Relaxed structures: Y2Pt6Si

Films of Y2Pt6Si were cut with (001), (100) or (110) faces. Each has the bulk's composition, and bare surfaces. Indices refer to the conventional cell of the ordered crystal (C2/m). The in-plane lattice was held at the bulk's, and all atoms relaxed.

Y2Pt6Si (C2/m), relaxed in PBEsol:
{"group": "C2/m", "cell": {"a": 9.556, "b": 5.551, "c": 6.055, "beta": 104.11}, "sites": [["Pt", "4i", 0.1231, 0, 0.7023], ["Pt", "8j", 0.1321, 0.2553, 0.3071], ["Si", "2a", 0, 0, 0], ["Y", "4i", 0.1448, 0.5, 0.8582]]}

The (001) surface of Y2Pt6Si (C2/m), 11.7 Å film, relaxed in r2SCAN:
18
Lattice="5.5677 -0.0048 0 -2.7614 4.8346 0 0 0 22.4829" pbc="T T F"
Pt -1.248 2.374 6.564
Pt -2.603 4.743 6.583
Pt 0.126 4.738 6.564
Y 1.535 2.339 7.477
Si 4.294 0.735 8.312
Y -1.24 3.951 9.121
Pt 2.896 1.548 10.04
Pt 0.165 1.55 10.078
Pt 1.541 3.919 10.078
Pt 1.544 0.687 12.405
Pt 4.381 0.685 12.443
Pt 2.974 3.148 12.405
Y 0.188 3.121 13.362
Si 2.983 1.497 14.171
Y -2.587 4.733 15.006
Pt -1.178 2.333 15.919
Pt 1.551 2.329 15.899
Pt 0.196 4.698 15.919

The (001) surface of Y2Pt6Si (C2/m), 11.7 Å film, relaxed in PBEsol:
18
Lattice="5.5258 -0.0005 0 -2.7369 4.8003 0 0 0 22.4829" pbc="T T F"
Pt -1.248 2.365 6.582
Pt -2.59 4.715 6.601
Pt 0.117 4.713 6.582
Y 1.513 2.331 7.506
Si 4.254 0.738 8.33
Y -1.241 3.931 9.13
Pt 2.862 1.547 10.055
Pt 0.152 1.551 10.101
Pt 1.517 3.9 10.101
Pt 1.546 0.673 12.381
Pt 4.362 0.676 12.428
Pt 2.97 3.124 12.381
Y 0.203 3.092 13.353
Si 2.97 1.485 14.152
Y -2.552 4.693 14.977
Pt -1.155 2.311 15.901
Pt 1.551 2.309 15.882
Pt 0.209 4.659 15.901

The (100) surface of Y2Pt6Si (C2/m), 9.3 Å film, relaxed in r2SCAN:
18
Lattice="6.095 0 0 0 5.5859 0 0 0 20.3172" pbc="T T F"
Y 5.944 0 6.49
Pt 2.647 1.324 6.625
Pt 2.647 4.262 6.625
Pt 4.974 2.793 6.817
Si 1.092 2.793 7.672
Pt 3.206 2.793 8.985
Y 2.378 0 9.125
Pt 5.746 1.361 9.058
Pt 5.746 4.225 9.058
Y 1.137 2.793 11.192
Pt 0.308 0 11.332
Pt 3.863 1.432 11.259
Pt 3.863 4.154 11.259
Si 2.422 0 12.646
Pt 4.635 0 13.501
Pt 0.867 1.469 13.693
Pt 0.867 4.117 13.693
Y 3.665 2.793 13.828

The (100) surface of Y2Pt6Si (C2/m), 9.3 Å film, relaxed in PBEsol:
18
Lattice="6.0553 0 0 0 5.5512 0 0 0 20.3172" pbc="T T F"
Y 5.91 0 6.517
Pt 2.653 1.311 6.654
Pt 2.653 4.24 6.654
Pt 4.945 2.776 6.833
Si 1.096 2.776 7.697
Pt 3.198 2.776 8.997
Y 2.366 0 9.142
Pt 5.689 1.351 9.063
Pt 5.689 4.201 9.063
Y 1.125 2.776 11.175
Pt 0.294 0 11.32
Pt 3.857 1.425 11.254
Pt 3.857 4.126 11.254
Si 2.395 0 12.621
Pt 4.601 0 13.484
Pt 0.838 1.465 13.663
Pt 0.838 4.086 13.663
Y 3.637 2.776 13.8

The (110) surface of Y2Pt6Si (C2/m), 9.5 Å film, relaxed in r2SCAN:
18
Lattice="6.095 -0.0072 0 -1.1778 5.4417 0 0 0 21.4509" pbc="T T F"
Pt 1.578 3.293 6.534
Y 1.115 0.28 6.702
Pt 4.005 3.841 7.734
Pt 4.623 1.045 7.787
Si 0.009 2.886 8.237
Pt 2.106 1.897 8.926
Pt 1.565 4.694 8.916
Y 6.05 0.006 10.025
Pt 4.57 2.558 10.181
Pt 2.693 0.614 11.27
Y 1.212 3.166 11.426
Pt 5.157 1.275 12.525
Pt 4.52 3.92 12.535
Si 1.159 0.293 13.214
Pt 2.639 2.127 13.664
Pt 2.08 4.773 13.717
Y 0.052 2.899 14.749
Pt 4.507 5.321 14.917

The (110) surface of Y2Pt6Si (C2/m), 9.5 Å film, relaxed in PBEsol:
18
Lattice="6.0553 -0.0006 0 -1.1643 5.4017 0 0 0 21.4509" pbc="T T F"
Pt 1.587 3.257 6.568
Y 1.125 0.271 6.74
Pt 3.98 3.814 7.747
Pt 4.583 1.038 7.793
Si 0.013 2.86 8.273
Pt 2.109 1.877 8.936
Pt 1.584 4.656 8.934
Y 6.009 0.014 10.029
Pt 4.525 2.543 10.185
Pt 2.694 0.614 11.266
Y 1.209 3.143 11.422
Pt 5.109 1.281 12.515
Pt 4.47 3.903 12.517
Si 1.15 0.297 13.178
Pt 2.636 2.119 13.658
Pt 2.075 4.745 13.704
Y 0.039 2.887 14.711
Pt 4.467 5.302 14.883
